Relaxed structures: Cd5S4Se

Hydrostatic pressure was applied to Cd5S4Se. The atoms and the lattice relaxed at each pressure.

Cd5S4Se (R3m), at 2 GPa, relaxed in PBE (VASP):
{"group": "R3m", "cell": {"a": 4.181, "c": 51.269}, "sites": [["Cd", "3a", 0, 0, 0.0024], ["Cd", "3a", 0, 0, 0.1989], ["Cd", "3a", 0, 0, 0.4011], ["Cd", "3a", 0, 0, 0.5978], ["Cd", "3a", 0, 0, 0.8], ["S", "3a", 0, 0, 0.0518], ["S", "3a", 0, 0, 0.2485], ["S", "3a", 0, 0, 0.4507], ["S", "3a", 0, 0, 0.8496], ["Se", "3a", 0, 0, 0.6494]]}

Cd5S4Se (R3m), at 4 GPa, relaxed in PBE (VASP):
{"group": "R3m", "cell": {"a": 4.138, "c": 50.753}, "sites": [["Cd", "3a", 0, 0, 0.0025], ["Cd", "3a", 0, 0, 0.1988], ["Cd", "3a", 0, 0, 0.4011], ["Cd", "3a", 0, 0, 0.5977], ["Cd", "3a", 0, 0, 0.8], ["S", "3a", 0, 0, 0.0519], ["S", "3a", 0, 0, 0.2484], ["S", "3a", 0, 0, 0.4507], ["S", "3a", 0, 0, 0.8496], ["Se", "3a", 0, 0, 0.6493]]}

Cd5S4Se (R3m), at 6 GPa, relaxed in PBE (VASP):
{"group": "R3m", "cell": {"a": 4.101, "c": 50.299}, "sites": [["Cd", "3a", 0, 0, 0.0025], ["Cd", "3a", 0, 0, 0.1988], ["Cd", "3a", 0, 0, 0.4011], ["Cd", "3a", 0, 0, 0.5977], ["Cd", "3a", 0, 0, 0.8], ["S", "3a", 0, 0, 0.0519], ["S", "3a", 0, 0, 0.2484], ["S", "3a", 0, 0, 0.4507], ["S", "3a", 0, 0, 0.8496], ["Se", "3a", 0, 0, 0.6492]]}
